Monoclinic Mg2HgIn2Pb from first principles

The starting structure is that of Mg2Hg (Pnma), with half of the Hg replaced by Pb and half of the Mg replaced by In in one ordered arrangement.

How was it computed?
PBEsol: plane-wave DFT (VASP), gave the structure
MACE-MPA-0: machine-learned potential, relaxed for itself

Computing times, on virtual CPUs of a shared server
Method | k-points | One run
PBEsol (VASP) | 5×8×4 | 3 min on 4 CPUs
MACE-MPA-0 | n/a | under 1 s on 1 CPU
One run is the wall time to compute the 12-atom cell from scratch, at fixed geometry with those k-points, plus any analysis of its bands, orbitals and charges, which differs between methods.

The density of states is a broadened average over interpolated bands, and can be 20% or more from the value at the Fermi level itself. The k-mesh alone can make changes of about 3% in the density of states, so its trend here is hardly resolved.

What does the calculation predict?
Method | Formation energy (eV/atom) | Volume per atom (Å³) | Bulk modulus (GPa) | Density of states within 0.4 eV of E_F (states/eV per atom)
PBEsol | −0.094 | 24.01 | n/a | 0.41
MACE-MPA-0 | −0.052 | 25.43 | 35 | n/a

It has no band gap in PBEsol. Local-orbital PBE in the program CP2K has no result, as it failed a test of convergence.

What is known of its stability?
At 0 K, MACE-MPA-0 finds no imaginary vibration in a supercell of 48 atoms.

Where are the atoms?
data_Mg2HgIn2Pb
_symmetry_space_group_name_H-M 'Pm'
_symmetry_Int_Tables_number 6
_cell_length_a 6.577
_cell_length_b 4.47
_cell_length_c 9.805
_cell_angle_alpha 90
_cell_angle_beta 91.85
_cell_angle_gamma 90
loop_
_atom_site_label
_atom_site_fract_x
_atom_site_fract_y
_atom_site_fract_z
Mg1 0.3818 0 0.2441
Mg2 0.8729 0 0.2441
Mg3 0.1076 0.5 0.732
Mg4 0.6453 0.5 0.4343
In1 0.6261 0.5 0.7508
In2 0.3807 0 0.5795
In3 0.1055 0.5 0.0743
In4 0.8653 0 0.9141
Hg1 0.6211 0.5 0.1339
Hg2 0.8773 0 0.5723
Pb1 0.3762 0 0.9201
Pb2 0.1401 0.5 0.4006